Relaxed structures: Ru3Ir2

The amount of Au in Ru3Ir2 was varied, by putting it in place of one Ir atom (site 1 of 2) in cells of 40 and 10 atoms. In each cell the atoms and the lattice relaxed.

Ru3Ir2 (P-6m2), relaxed in LDA (VASP):
{"group": "P-6m2", "cell": {"a": 2.696, "c": 21.402}, "sites": [["Ir", "2i", "2/3", "1/3", 0.1003], ["Ir", "2i", "2/3", "1/3", 0.3012], ["Ru", "1c", "1/3", "2/3", 0], ["Ru", "1f", "2/3", "1/3", 0.5], ["Ru", "2h", "1/3", "2/3", 0.2006], ["Ru", "2h", "1/3", "2/3", 0.4027]]}

Ru3Ir2 (P-6m2), relaxed in r2SCAN+D3(BJ)+SOC (our DFT code):
{"group": "P-6m2", "cell": {"a": 2.707, "c": 21.502}, "sites": [["Ir", "2i", "2/3", "1/3", 0.1003], ["Ir", "2i", "2/3", "1/3", 0.3011], ["Ru", "1c", "1/3", "2/3", 0], ["Ru", "1f", "2/3", "1/3", 0.5], ["Ru", "2h", "1/3", "2/3", 0.2006], ["Ru", "2h", "1/3", "2/3", 0.4026]]}

Ru3Ir2 (P-6m2), relaxed in MS-PBEl (VASP):
{"group": "P-6m2", "cell": {"a": 2.706, "c": 21.488}, "sites": [["Ir", "2i", "2/3", "1/3", 0.1002], ["Ir", "2i", "2/3", "1/3", 0.3008], ["Ru", "1c", "1/3", "2/3", 0], ["Ru", "1f", "2/3", "1/3", 0.5], ["Ru", "2h", "1/3", "2/3", 0.2004], ["Ru", "2h", "1/3", "2/3", 0.402]]}

Au substituting for Ir (site 1 of 2) in Ru3Ir2 (P-6m2), 6.25% Au, relaxed in r2SCAN (our DFT code):
{"group": "P3m1", "cell": {"a": 5.443, "c": 21.602}, "sites": [["Au", "1a", 0, 0, 0.8997], ["Ir", "1a", 0, 0, 0.1008], ["Ir", "1a", 0, 0, 0.3009], ["Ir", "1a", 0, 0, 0.6987], ["Ir", "3d", 0, 0.5, 0.8998], ["Ir", "3d", 0.0004, 0.5002, 0.3011], ["Ir", "3d", 0.0015, 0.5008, 0.698], ["Ir", "3d", 0.0016, 0.5008, 0.1015], ["Ru", "1a", 0, 0, 0.4999], ["Ru", "1b", "1/3", "2/3", 0.2009], ["Ru", "1b", "1/3", "2/3", 0.4025], ["Ru", "1b", "1/3", "2/3", 0.5974], ["Ru", "1b", "1/3", "2/3", 0.8], ["Ru", "1b", "1/3", "2/3", 0.9996], ["Ru", "3d", 0.0007, 0.5004, 0.4995], ["Ru", "3d", 0.3319, 0.166, 0.5967], ["Ru", "3d", 0.3323, 0.1661, 0.2015], ["Ru", "3d", 0.3329, 0.1664, 0.4023], ["Ru", "3d", 0.3371, 0.1686, 0.7965], ["Ru", "3d", 0.3372, 0.1686, 0.0029]]}

Au substituting for Ir (site 1 of 2) in Ru3Ir2 (P-6m2), 6.25% Au, relaxed in PBEsol (our DFT code):
{"group": "P3m1", "cell": {"a": 5.42, "c": 21.518}, "sites": [["Au", "1a", 0, 0, 0.8997], ["Ir", "1a", 0, 0, 0.1008], ["Ir", "1a", 0, 0, 0.301], ["Ir", "1a", 0, 0, 0.6987], ["Ir", "3d", 0, 0.5, 0.8998], ["Ir", "3d", 0.0004, 0.5002, 0.3011], ["Ir", "3d", 0.0014, 0.5007, 0.698], ["Ir", "3d", 0.0014, 0.5007, 0.1014], ["Ru", "1a", 0, 0, 0.4999], ["Ru", "1b", "1/3", "2/3", 0.2009], ["Ru", "1b", "1/3", "2/3", 0.4024], ["Ru", "1b", "1/3", "2/3", 0.5975], ["Ru", "1b", "1/3", "2/3", 0.7999], ["Ru", "1b", "1/3", "2/3", 0.9997], ["Ru", "3d", 0.0007, 0.5003, 0.4996], ["Ru", "3d", 0.3321, 0.166, 0.5969], ["Ru", "3d", 0.3323, 0.1662, 0.2014], ["Ru", "3d", 0.3329, 0.1665, 0.4022], ["Ru", "3d", 0.3367, 0.1684, 0.0027], ["Ru", "3d", 0.3368, 0.1684, 0.7967]]}

Au substituting for Ir (site 1 of 2) in Ru3Ir2 (P-6m2), 6.25% Au, relaxed in r2SCAN+D3(BJ)+SOC (our DFT code):
{"group": "P3m1", "cell": {"a": 5.423, "c": 21.539}, "sites": [["Au", "1a", 0, 0, 0.8997], ["Ir", "1a", 0, 0, 0.1008], ["Ir", "1a", 0, 0, 0.301], ["Ir", "1a", 0, 0, 0.6987], ["Ir", "3d", 0.0003, 0.5002, 0.3011], ["Ir", "3d", 0.0013, 0.5007, 0.6981], ["Ir", "3d", 0.0014, 0.5007, 0.1014], ["Ir", "3d", 0.5, 0.0001, 0.8998], ["Ru", "1a", 0, 0, 0.4999], ["Ru", "1b", "1/3", "2/3", 0.2009], ["Ru", "1b", "1/3", "2/3", 0.4025], ["Ru", "1b", "1/3", "2/3", 0.5973], ["Ru", "1b", "1/3", "2/3", 0.7999], ["Ru", "1b", "1/3", "2/3", 0.9996], ["Ru", "3d", 0.0006, 0.5003, 0.4996], ["Ru", "3d", 0.3321, 0.166, 0.5967], ["Ru", "3d", 0.3324, 0.1662, 0.2014], ["Ru", "3d", 0.333, 0.1665, 0.4024], ["Ru", "3d", 0.3368, 0.1684, 0.0027], ["Ru", "3d", 0.3368, 0.1684, 0.7967]]}

Au substituting for Ir (site 1 of 2) in Ru3Ir2 (P-6m2), 6.25% Au, relaxed in MS-PBEl (VASP):
{"group": "P3m1", "cell": {"a": 5.421, "c": 21.534}, "sites": [["Au", "1a", 0, 0, 0.8997], ["Ir", "1a", 0, 0, 0.1008], ["Ir", "1a", 0, 0, 0.3008], ["Ir", "1a", 0, 0, 0.6989], ["Ir", "3d", 0.0004, 0.5002, 0.3009], ["Ir", "3d", 0.0014, 0.5007, 0.6983], ["Ir", "3d", 0.0014, 0.5007, 0.1013], ["Ir", "3d", 0.5, 0.0001, 0.8998], ["Ru", "1a", 0, 0, 0.5], ["Ru", "1b", "1/3", "2/3", 0.2007], ["Ru", "1b", "1/3", "2/3", 0.402], ["Ru", "1b", "1/3", "2/3", 0.5979], ["Ru", "1b", "1/3", "2/3", 0.8001], ["Ru", "1b", "1/3", "2/3", 0.9997], ["Ru", "3d", 0.0006, 0.5003, 0.4995], ["Ru", "3d", 0.3322, 0.1661, 0.5973], ["Ru", "3d", 0.3324, 0.1662, 0.2013], ["Ru", "3d", 0.3329, 0.1665, 0.4017], ["Ru", "3d", 0.3366, 0.1683, 0.7969], ["Ru", "3d", 0.3367, 0.1683, 0.0028]]}

Au substituting for Ir (site 1 of 2) in Ru3Ir2 (P-6m2), 6.25% Au, relaxed in HSE06 (our DFT code):
{"group": "P3m1", "cell": {"a": 5.408, "c": 21.452}, "sites": [["Au", "1a", 0, 0, 0.8997], ["Ir", "1a", 0, 0, 0.1007], ["Ir", "1a", 0, 0, 0.3008], ["Ir", "1a", 0, 0, 0.6989], ["Ir", "3d", 0.0004, 0.5002, 0.8998], ["Ir", "3d", 0.0006, 0.5003, 0.301], ["Ir", "3d", 0.0016, 0.5008, 0.1014], ["Ir", "3d", 0.0016, 0.5008, 0.6981], ["Ru", "1a", 0, 0, 0.4999], ["Ru", "1b", "1/3", "2/3", 0.2008], ["Ru", "1b", "1/3", "2/3", 0.4029], ["Ru", "1b", "1/3", "2/3", 0.5971], ["Ru", "1b", "1/3", "2/3", 0.8002], ["Ru", "1b", "1/3", "2/3", 0.9996], ["Ru", "3d", 0.0011, 0.5005, 0.4995], ["Ru", "3d", 0.331, 0.1655, 0.5962], ["Ru", "3d", 0.3319, 0.1659, 0.2016], ["Ru", "3d", 0.3326, 0.1663, 0.4027], ["Ru", "3d", 0.3373, 0.1686, 0.0032], ["Ru", "3d", 0.3373, 0.1686, 0.7963]]}

Au substituting for Ir (site 1 of 2) in Ru3Ir2 (P-6m2), 25% Au, relaxed in r2SCAN (our DFT code):
10
Lattice="2.7263 0 0 -1.3631 2.361 0 0 0 21.933" pbc="T T T"
Ru 0 1.574 0.216
Ir 1.363 0.787 2.317
Ru 0 1.574 4.483
Ir 1.363 0.787 6.639
Ru 0 1.574 8.826
Ru 1.363 0.787 10.928
Ru 0 1.574 13.022
Ir 1.363 0.787 15.213
Ru 0 1.574 17.319
Au 1.363 0.787 19.735

Au substituting for Ir (site 1 of 2) in Ru3Ir2 (P-6m2), 25% Au, relaxed in PBEsol (our DFT code):
10
Lattice="2.7147 0 0 -1.3573 2.351 0 0 0 21.8115" pbc="T T T"
Ru 0 1.567 0.195
Ir 1.357 0.784 2.292
Ru 0 1.567 4.449
Ir 1.357 0.784 6.599
Ru 0 1.567 8.775
Ru 1.357 0.784 10.871
Ru 0 1.567 12.961
Ir 1.357 0.784 15.141
Ru 0 1.567 17.242
Au 1.357 0.784 19.625

Au substituting for Ir (site 1 of 2) in Ru3Ir2 (P-6m2), 25% Au, relaxed in LDA (VASP):
10
Lattice="2.7044 0 0 -1.3522 2.3421 0 0 0 21.7146" pbc="T T T"
Ru 0 1.561 0.183
Ir 1.352 0.781 2.277
Ru 0 1.561 4.427
Ir 1.352 0.781 6.571
Ru 0 1.561 8.741
Ru 1.352 0.781 10.825
Ru 0 1.561 12.903
Ir 1.352 0.781 15.077
Ru 0 1.561 17.175
Au 1.352 0.781 19.537

Au substituting for Ir (site 1 of 2) in Ru3Ir2 (P-6m2), 25% Au, relaxed in r2SCAN+D3(BJ)+SOC (our DFT code):
10
Lattice="2.7168 0 0 -1.3584 2.3528 0 0 0 21.8227" pbc="T T T"
Ru 0 1.569 0.193
Ir 1.358 0.784 2.292
Ru 0 1.569 4.451
Ir 1.358 0.784 6.602
Ru 0 1.569 8.783
Ru 1.358 0.784 10.877
Ru 0 1.569 12.967
Ir 1.358 0.784 15.15
Ru 0 1.569 17.252
Au 1.358 0.784 19.635

Au substituting for Ir (site 1 of 2) in Ru3Ir2 (P-6m2), 25% Au, relaxed in MS-PBEl (VASP):
10
Lattice="2.7158 0 0 -1.3579 2.3519 0 0 0 21.8383" pbc="T T T"
Ru 0 1.568 0.2
Ir 1.358 0.784 2.295
Ru 0 1.568 4.453
Ir 1.358 0.784 6.603
Ru 0 1.568 8.777
Ru 1.358 0.784 10.884
Ru 0 1.568 12.985
Ir 1.358 0.784 15.162
Ru 0 1.568 17.263
Au 1.358 0.784 19.651

Au substituting for Ir (site 1 of 2) in Ru3Ir2 (P-6m2), 25% Au, relaxed in HSE06 (our DFT code):
10
Lattice="2.7099 0 0 -1.355 2.3468 0 0 0 21.8086" pbc="T T T"
Ru 0 1.565 0.239
Ir 1.355 0.782 2.317
Ru 0 1.565 4.469
Ir 1.355 0.782 6.593
Ru 0 1.565 8.781
Ru 1.355 0.782 10.868
Ru 0 1.565 12.932
Ir 1.355 0.782 15.121
Ru 0 1.565 17.197
Au 1.355 0.782 19.621
